Computed properties of PtRhCu2 (C2/m)

PtRhCu2 was derived from PtNiCu2 (C2/m; itself made from PtCu by substitution) by replacing Ni by Rh.

Method
The geometry is from PBEsol (VASP, 500 eV cutoff) under symmetry constraints. Values from the machine-learned potential SevenNet-0 follow a separate relaxation.

Computing times, on virtual CPUs of a shared server
Method | k-points | One run
PBEsol (VASP) | 14×14×8 | 3.3 min on 6 CPUs
SevenNet-0 | n/a | under 1 s on 1 CPU
One run is the wall time to compute the 4-atom cell from scratch, at fixed geometry with those k-points, plus any analysis of its bands, orbitals and charges, which differs between methods.

The plasma energy is the unscreened one, from the bands' slopes on the Fermi surface, which was sampled on a fine grid of its own, and not on the k-mesh. It is not the plasmon's energy, which is shifted by transitions between bands. Among metals that have been measured, Drude fits to optical data mostly come within 10% of such values for simple and noble metals. They are up to about 40% lower for transition metals and their compounds, and lower still for strongly correlated ones. The mean over directions is a root mean square. Spin-orbit coupling can matter with Pt: in tests on metals with 5d elements, it lowered the plasma energy by 5% typically and 17% at most. The product ρλ of resistivity and mean free path follows from the Fermi surface alone, which was sampled on a fine grid of its own, and not on the k-mesh. It assumes one mean free path λ for all electrons, and gives neither ρ nor λ by itself. The smaller it is, the less resistivity a thin film's or wire's surfaces add. As a guide to real films it is rough: among metals that have been measured, fits to resistivity against thickness match it for some, and are larger for most, at times tenfold. The mean over directions is a harmonic one. Spin-orbit coupling can matter with Pt: in tests on W and Pt, it raised ρλ by 10 to 25%.

Structure
The crystal is monoclinic (C2/m). Its primitive cell in POSCAR format:
PtRhCu2
1.0
4.2983 -1.331 0.0174
4.2983 1.331 0.0174
-0.8379 0 4.547
Rh Cu Pt
1 2 1
Direct
0 0 0.5
0.7493 0.7493 0.7451
0.2507 0.2507 0.2549
0.5 0.5 0

Properties
Method | Formation energy (eV/atom) | Volume per atom (Å³) | Drude plasma energy (mean over directions), in eV | Resistivity times mean free path, ρλ (mean over directions), in 10⁻¹⁶ Ω m²
PBEsol | −0.046 | 13.02 | 6.29 | 6.31
SevenNet-0 | −0.061 | 13.65 | n/a | n/a

It has no band gap in PBEsol, and the states at the Fermi level are mainly Rh d, Cu d and Pt d.

Stability
At 0 K, SevenNet-0 finds no imaginary vibration in a supercell of 32 atoms.